KTaF6 (Fm-3m)

KTaF6 was modelled from TlTaF6 (Fm-3m) by replacing Tl by K.

How was it computed?
Structure relaxed by r2SCAN in our DFT code. Also run on that structure: the hybrid HSE06 (VASP). Relaxed separately: PBEsol (VASP).

Computing times, on virtual CPUs of a shared AMD EPYC server
Method | k-points | One run
r2SCAN (our DFT code) | 5×5×5 | 22 s on 1 CPU
PBEsol (VASP) | 5×5×5 | not given
SCAN (GPAW) | 5×5×5 | not given
TASK (VASP) | 5×5×5 | not given
r2SCAN0 (VASP) | 3×3×3 | not given
HSE06 (VASP) | 3×3×3 | not given
HSE06+BSE (VASP) | 3×3×3 | not given
One run is the wall time to compute the 8-atom cell from scratch, at fixed geometry with those k-points, plus any analysis of its bands, orbitals and charges, which differs between methods. The time of a method with +BSE in its name includes its semilocal bands and screening, but not the run whose gap it borrows.

Where are the atoms?
{"space_group": "Fm-3m (No. 225)", "abc_angstrom": [9.102, 9.102, 9.102], "angles": [90, 90, 90], "sites": [["F", "24e", 0, 0, 0.2905], ["Ta", "4b", 0, 0, 0.5], ["K", "4a", 0, 0, 0]]}

K has 6 F at 2.64 Å; Ta has 6 F at 1.91 Å.

What does the calculation predict?
Band gap (eV): r2SCAN gives 7.26, HSE06 gives 8.70, PBEsol gives 6.51
Formation energy (eV/atom): r2SCAN gives −3.499, PBEsol gives −3.269
Volume per atom (Å³): r2SCAN gives 23.56, PBEsol gives 23.43
Mean static permittivity: r2SCAN gives 3.4, PBEsol gives 3.5
Bulk modulus (GPa): PBEsol gives 17
Long-wavelength refractive index: r2SCAN gives 1.30, PBEsol gives 1.32

In r2SCAN the gap is direct; the valence edge is mainly F p; the conduction edge is mainly Ta d and F p. Local-orbital LDA in the program SIESTA disagrees on the volume per atom, giving 21.53 Å³. TASK in the program GPAW has no result, as it didn't converge within the allowed steps. Excitons were added by the Bethe-Salpeter equation (HSE06+BSE, in VASP), on PBEsol bands moved rigidly to the gap of HSE06. In tests, such excitons' binding energies lay up to 35% above those of published calculations. The ions are held still. In a polar crystal their screening weakens the real binding, at times severalfold if it is well under 1 eV. The equation's k-mesh and limited bands can put its refractive index 5% off, or 10% near the absorption edge. HSE06's gap is often 1 to 3 eV too narrow in a wide-gap crystal, and about 1 eV in a thin film, which puts the excitons too low by as much, and an index up to 15% too high. In HSE06+BSE, the lowest direct exciton's binding energy is 4.85 eV, the lowest bright exciton's energy is 4.56 eV and the mean refractive index at 589 nm is 1.40. The binding energy counts from the smallest direct gap, and that exciton is dark or weak.

What has been measured?
A sample of this composition has been made, with a cell that fits P-4c2 (quoted by Mazej et al., 2007).

What is known of its stability?
At 0 K, r2SCAN finds no imaginary vibration at the zone centre, though local-orbital LDA in the program SIESTA finds it unstable, with imaginary vibration at the zone centre (down to 29i cm⁻¹).